Relaxed structures: MgC2

In MgC2, one Mg atom in 16 was replaced by Cu, Ag or Bi. All runs used one cell of 48 atoms, in which the atoms and the lattice relaxed.

MgC2 (P42/mnm), relaxed in r2SCAN:
{"group": "P4_2/mnm", "cell": {"a": 3.936, "c": 4.934}, "sites": [["C", "4f", 0.1118, 0.8882, 0.5], ["Mg", "2a", 0, 0, 0]]}

Cu substituting for Mg in MgC2 (P42/mnm), 1 in 16, spin-polarized, relaxed in r2SCAN:
{"group": "Immm", "cell": {"a": 9.836, "b": 11.015, "c": 11.172}, "sites": [["C", "4g", 0, 0.1772, 0], ["C", "4g", 0, 0.2908, 0], ["C", "4h", 0, 0.1946, 0.5], ["C", "4h", 0, 0.3074, 0.5], ["C", "8l", 0, 0.0564, 0.2623], ["C", "8l", 0, 0.4436, 0.2519], ["C", "8m", 0.243, 0, 0.056], ["C", "8m", 0.2447, 0.5, 0.0558], ["C", "16o", 0.2497, 0.2498, 0.1943], ["Cu", "2a", 0, 0, 0], ["Mg", "2b", 0, 0.5, 0.5], ["Mg", "2c", 0, 0, 0.5], ["Mg", "2d", 0, 0.5, 0], ["Mg", "8l", 0, 0.2498, 0.2594], ["Mg", "8m", 0.2473, 0, 0.2502], ["Mg", "8n", 0.246, 0.2492, 0]]}

Cu substituting for Mg in MgC2 (P42/mnm), 1 in 16, spin-polarized, relaxed in PBEsol:
{"group": "Immm", "cell": {"a": 9.771, "b": 10.977, "c": 11.137}, "sites": [["C", "4g", 0, 0.176, 0], ["C", "4g", 0, 0.2908, 0], ["C", "4h", 0, 0.1941, 0.5], ["C", "4h", 0, 0.308, 0.5], ["C", "8l", 0, 0.0569, 0.2629], ["C", "8l", 0, 0.443, 0.2517], ["C", "8m", 0.241, 0, 0.0566], ["C", "8m", 0.2447, 0.5, 0.0563], ["C", "16o", 0.2497, 0.2501, 0.1937], ["Cu", "2a", 0, 0, 0], ["Mg", "2b", 0, 0.5, 0.5], ["Mg", "2c", 0, 0, 0.5], ["Mg", "2d", 0, 0.5, 0], ["Mg", "8l", 0, 0.2497, 0.2569], ["Mg", "8m", 0.2472, 0, 0.2502], ["Mg", "8n", 0.247, 0.2504, 0]]}

Ag substituting for Mg in MgC2 (P42/mnm), 1 in 16, spin-polarized, relaxed in r2SCAN:
{"group": "Immm", "cell": {"a": 9.897, "b": 11.089, "c": 11.174}, "sites": [["Ag", "2a", 0, 0, 0], ["C", "4g", 0, 0.1896, 0], ["C", "4g", 0, 0.3019, 0], ["C", "4h", 0, 0.1945, 0.5], ["C", "4h", 0, 0.3068, 0.5], ["C", "8l", 0, 0.0561, 0.2635], ["C", "8l", 0, 0.4439, 0.2517], ["C", "8m", 0.2463, 0.5, 0.0558], ["C", "8m", 0.25, 0.5, 0.444], ["C", "16o", 0.2499, 0.2507, 0.1943], ["Mg", "2b", 0, 0.5, 0.5], ["Mg", "2c", 0, 0, 0.5], ["Mg", "2d", 0, 0.5, 0], ["Mg", "8l", 0, 0.25, 0.2621], ["Mg", "8m", 0.2488, 0, 0.2501], ["Mg", "8n", 0.2469, 0.2544, 0]]}

Ag substituting for Mg in MgC2 (P42/mnm), 1 in 16, spin-polarized, relaxed in PBEsol:
{"group": "Immm", "cell": {"a": 9.831, "b": 11.047, "c": 11.138}, "sites": [["Ag", "2a", 0, 0, 0], ["C", "4g", 0, 0.1879, 0], ["C", "4g", 0, 0.3014, 0], ["C", "4h", 0, 0.194, 0.5], ["C", "4h", 0, 0.3074, 0.5], ["C", "8l", 0, 0.0567, 0.2637], ["C", "8l", 0, 0.4433, 0.2513], ["C", "8m", 0.2464, 0.5, 0.0563], ["C", "8m", 0.2488, 0, 0.0566], ["C", "16o", 0.2499, 0.2508, 0.1937], ["Mg", "2b", 0, 0.5, 0.5], ["Mg", "2c", 0, 0, 0.5], ["Mg", "2d", 0, 0.5, 0], ["Mg", "8l", 0, 0.25, 0.2603], ["Mg", "8m", 0.2486, 0, 0.2501], ["Mg", "8n", 0.2478, 0.2546, 0]]}

Bi substituting for Mg in MgC2 (P42/mnm), 1 in 16, relaxed in r2SCAN:
{"group": "Immm", "cell": {"a": 9.915, "b": 11.097, "c": 11.381}, "sites": [["Bi", "2a", 0, 0, 0], ["C", "4i", 0, 0, 0.2121], ["C", "4i", 0, 0, 0.3208], ["C", "4j", 0, 0.5, 0.1935], ["C", "4j", 0, 0.5, 0.3037], ["C", "8l", 0, 0.2503, 0.445], ["C", "8l", 0, 0.2513, 0.0553], ["C", "8n", 0.2406, 0.4437, 0.5], ["C", "8n", 0.2471, 0.4437, 0], ["C", "16o", 0.2499, 0.3061, 0.2457], ["Mg", "2b", 0, 0.5, 0.5], ["Mg", "2c", 0, 0, 0.5], ["Mg", "2d", 0, 0.5, 0], ["Mg", "8l", 0, 0.2606, 0.2511], ["Mg", "8m", 0.2496, 0.5, 0.224], ["Mg", "8n", 0.2434, 0.2503, 0.5]]}

Bi substituting for Mg in MgC2 (P42/mnm), 1 in 16, relaxed in PBEsol:
{"group": "Immm", "cell": {"a": 9.853, "b": 11.059, "c": 11.34}, "sites": [["Bi", "2a", 0, 0, 0], ["C", "4i", 0, 0, 0.2114], ["C", "4i", 0, 0, 0.3211], ["C", "4j", 0, 0.5, 0.1932], ["C", "4j", 0, 0.5, 0.3045], ["C", "8l", 0, 0.2494, 0.0559], ["C", "8l", 0, 0.2495, 0.4444], ["C", "8n", 0.2406, 0.4431, 0.5], ["C", "8n", 0.2465, 0.4431, 0], ["C", "16o", 0.2499, 0.3067, 0.2457], ["Mg", "2b", 0, 0.5, 0.5], ["Mg", "2c", 0, 0, 0.5], ["Mg", "2d", 0, 0.5, 0], ["Mg", "8l", 0, 0.2585, 0.2511], ["Mg", "8m", 0.2489, 0.5, 0.2248], ["Mg", "8n", 0.2438, 0.2502, 0.5]]}
